Crystal record: Ge4Zn2O4Br3Cl (P1)

This crystal was built from Sn2ZnO2Cl2 (C2/m) by replacing Sn by Ge, then replacing 75% of the Cl by Br in an ordered pattern.

The geometry is from r2SCAN+rVV10 (VASP, 520 eV cutoff). Single-point runs followed with the hybrid HSE06 (VASP). Values from rev-vdW-DF2 (VASP) follow a separate relaxation.

Computing times, on virtual CPUs of a shared Intel Xeon server
Method | k-points | One run
r2SCAN+rVV10 (VASP) | 4×4×4 | 4.7 min on 16 CPUs
rev-vdW-DF2 (VASP) | 4×4×4 | 2.1 min on 8 CPUs
HSE06 (VASP) | 2×2×2 | 3 min on 16 CPUs
One run is the wall time to compute the 14-atom cell from scratch, at fixed geometry with those k-points, plus any analysis of its bands, orbitals and charges, which differs between methods.

The formation energy's elemental references include the Br2 molecule.

The crystal is triclinic (P1). Its primitive cell in extended XYZ format, in Å:
14
Lattice="5.837 1.7478 -0.0423 -1.5565 -1.7507 -6.3035 -0.0004 6.9922 0.003" pbc="T T T"
O 0.483 1.739 -5.943
O 0.494 5.247 -5.929
O 3.791 1.747 -0.375
O 3.783 5.237 -0.386
Br 0.369 1.74 -1.872
Br 0.368 5.245 -1.845
Br 3.907 5.238 -4.464
Cl 3.934 1.743 -4.636
Zn 4.282 0.015 -6.319
Zn 4.277 3.469 -6.326
Ge 3.062 7.013 -1.313
Ge 3.046 3.504 -1.318
Ge 1.224 3.493 -5.014
Ge 1.222 -0.004 -5.009

Zn has 3 Br at 2.59 to 2.60, 1 Cl at 2.44 and 2 O at 2.07 to 2.08 Å; Ge has 3 O at 1.95 to 2.13 Å.

Property | Method and value
Band gap (eV) | r2SCAN+rVV10 gives 2.63, HSE06 gives 3.28, rev-vdW-DF2 gives 2.31
Formation energy (eV/atom) | r2SCAN+rVV10 gives −1.208, rev-vdW-DF2 gives −1.203
Volume per atom (Å³) | r2SCAN+rVV10 gives 18.41, rev-vdW-DF2 gives 18.68
Harmonic-mean electron mass (m_e) | r2SCAN+rVV10 gives 0.497, rev-vdW-DF2 gives 0.461

In r2SCAN+rVV10 the gap is indirect; the valence edge is mainly O p, Ge s and Br p; the conduction edge is mainly Ge p.